Relaxed structures: PbSiO3

One point defect at a time was put into PbSiO3: O vacancy; Si-on-Pb antisite. The perfect cell has 40 atoms. Its lattice was held, and the atoms relaxed.

A neutral O vacancy in PbSiO3 (Pm-3m), 40-atom cell, relaxed in PBEsol (VASP):
{"group": "P4/mmm", "cell": {"a": 7.413, "c": 7.413}, "sites": [["O", "1b", 0, 0, 0.5], ["O", "1c", 0.5, 0.5, 0], ["O", "1d", 0.5, 0.5, 0.5], ["O", "2e", 0, 0.5, 0.5], ["O", "2f", 0, 0.5, 0], ["O", "8s", 0, 0.2521, 0.2528], ["O", "8t", 0.2507, 0.5, 0.2479], ["Pb", "4j", 0.2417, 0.2417, 0], ["Pb", "4k", 0.2566, 0.2566, 0.5], ["Si", "2g", 0, 0, 0.2647], ["Si", "2h", 0.5, 0.5, 0.2414], ["Si", "4i", 0, 0.5, 0.2504]]}

A neutral Si-on-Pb antisite in PbSiO3 (Pm-3m), 40-atom cell, relaxed in PBEsol (VASP):
{"group": "Pm-3m", "cell": {"a": 7.413}, "sites": [["O", "12i", 0, 0.2454, 0.2454], ["O", "12j", 0.2486, 0.2486, 0.5], ["Pb", "1b", 0.5, 0.5, 0.5], ["Pb", "3c", 0, 0.5, 0.5], ["Pb", "3d", 0, 0, 0.5], ["Si", "1a", 0, 0, 0], ["Si", "8g", 0.2472, 0.2472, 0.2472]]}
